Relaxed structures: TaSiC2

In TaSiC2, one Si atom in 9 (site 3 of 3) was replaced by Ga or Bi. All runs used one cell of 36 atoms, in which the atoms and the lattice relaxed.

Ga substituting for Si (site 3 of 3) in TaSiC2 (P3m1), 1 in 9, relaxed in PBE (GPAW):
{"group": "P31m", "cell": {"a": 5.616, "c": 16.542}, "sites": [["C", "1a", 0, 0, 0.3046], ["C", "1a", 0, 0, 0.953], ["C", "2b", "1/3", "2/3", 0.3045], ["C", "2b", "1/3", "2/3", 0.9388], ["C", "3c", 0, 0.3308, 0.6352], ["C", "3c", 0, 0.3316, 0.1233], ["C", "3c", 0, 0.6445, 0.7866], ["C", "3c", 0, 0.6681, 0.4547], ["Ga", "1a", 0, 0, 0.8218], ["Si", "2b", "1/3", "2/3", 0.8216], ["Si", "3c", 0, 0.6642, 0.6724], ["Si", "3c", 0, 0.6659, 0.3357], ["Ta", "1a", 0, 0, 0.1736], ["Ta", "2b", "1/3", "2/3", 0.1717], ["Ta", "3c", 0, 0.3342, 0.5068], ["Ta", "3c", 0, 0.3402, 0.9972]]}

Bi substituting for Si (site 3 of 3) in TaSiC2 (P3m1), 1 in 9, relaxed in PBE (GPAW):
{"group": "P31m", "cell": {"a": 5.637, "c": 16.737}, "sites": [["Bi", "1a", 0, 0, 0.8304], ["C", "1a", 0, 0, 0.3038], ["C", "1a", 0, 0, 0.9701], ["C", "2b", "1/3", "2/3", 0.3047], ["C", "2b", "1/3", "2/3", 0.9366], ["C", "3c", 0, 0.329, 0.6335], ["C", "3c", 0, 0.3341, 0.1263], ["C", "3c", 0, 0.6217, 0.781], ["C", "3c", 0, 0.6683, 0.4531], ["Si", "2b", "1/3", "2/3", 0.823], ["Si", "3c", 0, 0.6618, 0.6668], ["Si", "3c", 0, 0.6665, 0.3357], ["Ta", "1a", 0, 0, 0.1741], ["Ta", "2b", "1/3", "2/3", 0.1742], ["Ta", "3c", 0, 0.3341, 0.5039], ["Ta", "3c", 0, 0.3521, 0.0017]]}
